Computed properties of Sr3CaMgIn3 (R3m)

This crystal was built from Sr4MgIn3 (R-3m) by replacing 25% of the Sr by Ca in an ordered pattern.

How was it computed?
The geometry is from r2SCAN (our DFT code, 500 eV cutoff) under symmetry constraints. Values from PBEsol (our DFT code) and the machine-learned potential PET-OMat-S follow a separate relaxation.

Computing times, on virtual CPUs of a shared AMD EPYC server
Method | k-points | One run
r2SCAN (our DFT code) | 8×8×8 | 3.1 min on 1 CPU
PBEsol (our DFT code) | 8×8×8 | 1.7 min on 1 CPU
mBEEF (VASP) | 8×8×8 | not given
r2SCAN+SOC (our DFT code) | 8×8×8 | 2.1 min on 4 CPUs
PET-OMat-S | n/a | under 1 s on 1 CPU
One run is the wall time to compute the 8-atom cell from scratch, at fixed geometry with those k-points, plus any analysis of its bands, orbitals and charges, which differs between methods.

The density of states is a broadened average over interpolated bands, and can be 20% or more from the value at the Fermi level itself.

Where are the atoms?
The crystal is trigonal (R3m). Its primitive cell in POSCAR format:
Sr3CaMgIn3
1.0
-2.8461 4.9296 0
2.8461 4.9296 0
-2.8461 -1.6432 -9.3122
Mg Ca Sr In
1 1 3 3
Direct
0.0021 0.9958 0.9937
0.1277 0.7446 0.6169
0.872 0.2561 0.3841
0.3779 0.2442 0.8663
0.6224 0.7552 0.1328
0.4986 0.0027 0.5041
0.2515 0.497 0.2455
0.7478 0.5044 0.7567

What does the calculation predict?
Property | r2SCAN | PBEsol | PET-OMat-S
Formation energy (eV/atom) | −0.435 | −0.378 | −0.359
Volume per atom (Å³) | 32.66 | 31.34 | 33.13
Bulk modulus (GPa) | 30 | 30 | 27
Density of states within 0.4 eV of E_F (states/eV per atom) | 0.55 | 0.60 | n/a
Shear modulus (GPa) | 19 | 19 | 13
Debye temperature from elasticity (K) | 217 | 215 | 182

It has no band gap in r2SCAN.

What is known of its stability?
At 0 K, PBEsol finds no imaginary vibration at the zone centre, though PET-OMat-S finds a vibration that is very soft or unstable. Its r2SCAN energy of mixing from Sr4MgIn3 and Ca4MgIn3 in the R-3m structure is +12 meV/atom.